Relaxed structures: Zn5STe4

In Zn5STe4, one Zn atom in 20 (site 2 of 5) was replaced by Ga or Sb. All runs used one cell of 40 atoms, in which the atoms and the lattice relaxed.

Ga substituting for Zn (site 2 of 5) in Zn5STe4 (R3m), 1 in 20, spin-polarized, relaxed in r2SCAN (VASP):
{"group": "R3m", "cell": {"a": 8.509, "c": 51.521}, "sites": [["Ga", "3a", 0, 0, 0.3925], ["S", "3a", 0, 0, 0.0508], ["S", "9b", 0.176, 0.3521, 0.3834], ["Te", "3a", 0, 0, 0.2514], ["Te", "3a", 0, 0, 0.4461], ["Te", "3a", 0, 0, 0.6526], ["Te", "3a", 0, 0, 0.8487], ["Te", "9b", 0, 0.5, 0.4465], ["Te", "9b", 0.0001, 0.5, 0.654], ["Te", "9b", 0.1669, 0.3338, 0.1821], ["Te", "9b", 0.1673, 0.3345, 0.5846], ["Zn", "3a", 0, 0, 0.0057], ["Zn", "3a", 0, 0, 0.2], ["Zn", "3a", 0, 0, 0.6018], ["Zn", "3a", 0, 0, 0.7976], ["Zn", "9b", 0.0009, 0.5004, 0.7976], ["Zn", "9b", 0.0039, 0.5019, 0.3952], ["Zn", "9b", 0.1668, 0.3336, 0.9362], ["Zn", "9b", 0.167, 0.334, 0.5334], ["Zn", "9b", 0.1682, 0.3365, 0.3381]]}

Ga substituting for Zn (site 2 of 5) in Zn5STe4 (R3m), 1 in 20, spin-polarized, relaxed in PBEsol (VASP):
{"group": "R3m", "cell": {"a": 8.447, "c": 51.204}, "sites": [["Ga", "3a", 0, 0, 0.3924], ["S", "3a", 0, 0, 0.0509], ["S", "9b", 0.175, 0.35, 0.3835], ["Te", "3a", 0, 0, 0.2513], ["Te", "3a", 0, 0, 0.4462], ["Te", "3a", 0, 0, 0.6526], ["Te", "3a", 0, 0, 0.8487], ["Te", "9b", 0, 0.5, 0.4465], ["Te", "9b", 0.0001, 0.5001, 0.6539], ["Te", "9b", 0.1669, 0.3337, 0.1822], ["Te", "9b", 0.1673, 0.3346, 0.5845], ["Zn", "3a", 0, 0, 0.0057], ["Zn", "3a", 0, 0, 0.2001], ["Zn", "3a", 0, 0, 0.6017], ["Zn", "3a", 0, 0, 0.7976], ["Zn", "9b", 0.0008, 0.5004, 0.7977], ["Zn", "9b", 0.0029, 0.5014, 0.3951], ["Zn", "9b", 0.1668, 0.3336, 0.9361], ["Zn", "9b", 0.167, 0.334, 0.5334], ["Zn", "9b", 0.1681, 0.3363, 0.3381]]}

Sb substituting for Zn (site 2 of 5) in Zn5STe4 (R3m), 1 in 20, spin-polarized, relaxed in r2SCAN (VASP):
{"group": "R3m", "cell": {"a": 8.533, "c": 51.854}, "sites": [["S", "3a", 0, 0, 0.551], ["S", "9b", 0.1851, 0.3703, 0.8824], ["Sb", "3a", 0, 0, 0.8841], ["Te", "3a", 0, 0, 0.1506], ["Te", "3a", 0, 0, 0.3484], ["Te", "3a", 0, 0, 0.7526], ["Te", "3a", 0, 0, 0.9483], ["Te", "9b", 0.0011, 0.5006, 0.1542], ["Te", "9b", 0.0025, 0.5012, 0.3498], ["Te", "9b", 0.1677, 0.3354, 0.2806], ["Te", "9b", 0.1683, 0.3366, 0.0843], ["Zn", "3a", 0, 0, 0.1], ["Zn", "3a", 0, 0, 0.2974], ["Zn", "3a", 0, 0, 0.5059], ["Zn", "3a", 0, 0, 0.7017], ["Zn", "9b", 0.0003, 0.5002, 0.8966], ["Zn", "9b", 0.0017, 0.5009, 0.103], ["Zn", "9b", 0.1675, 0.3349, 0.0332], ["Zn", "9b", 0.1681, 0.3362, 0.6322], ["Zn", "9b", 0.1707, 0.3415, 0.8371]]}

Sb substituting for Zn (site 2 of 5) in Zn5STe4 (R3m), 1 in 20, spin-polarized, relaxed in PBEsol (VASP):
{"group": "R3m", "cell": {"a": 8.478, "c": 51.36}, "sites": [["S", "3a", 0, 0, 0.9488], ["S", "9b", 0.0371, 0.5186, 0.9504], ["Sb", "3a", 0, 0, 0.617], ["Te", "3a", 0, 0, 0.1515], ["Te", "3a", 0, 0, 0.3491], ["Te", "3a", 0, 0, 0.5537], ["Te", "3a", 0, 0, 0.7479], ["Te", "9b", 0.0022, 0.5011, 0.5525], ["Te", "9b", 0.0032, 0.5016, 0.7488], ["Te", "9b", 0.1669, 0.3338, 0.679], ["Te", "9b", 0.167, 0.334, 0.4838], ["Zn", "3a", 0, 0, 0.2026], ["Zn", "3a", 0, 0, 0.3997], ["Zn", "3a", 0, 0, 0.7991], ["Zn", "3a", 0, 0, 0.9942], ["Zn", "9b", 0.0017, 0.5008, 0.7999], ["Zn", "9b", 0.0018, 0.5009, 0.6035], ["Zn", "9b", 0.005, 0.5025, 0.2015], ["Zn", "9b", 0.0079, 0.504, 0.9957], ["Zn", "9b", 0.1669, 0.3338, 0.7303]]}
